Relaxed structures: Ti6AlSiC4

In Ti6AlSiC4, every Ti atom was replaced by V, Zr or Hf. Each began in the structure of Ti6AlSiC4, and the atoms and the lattice relaxed within its symmetry.

Zr6AlSiC4 (P-6m2), held on the lattice of Ti6AlSiC4, relaxed in PBEsol (Quantum ESPRESSO):
{"group": "P-6m2", "cell": {"a": 3.048, "c": 18.015}, "sites": [["Al", "1b", 0, 0, 0.5], ["C", "2h", "1/3", "2/3", 0.1731], ["C", "2i", "2/3", "1/3", 0.3211], ["Si", "1a", 0, 0, 0], ["Zr", "2g", 0, 0, 0.2467], ["Zr", "2h", "1/3", "2/3", 0.3872], ["Zr", "2i", "2/3", "1/3", 0.1062]]}
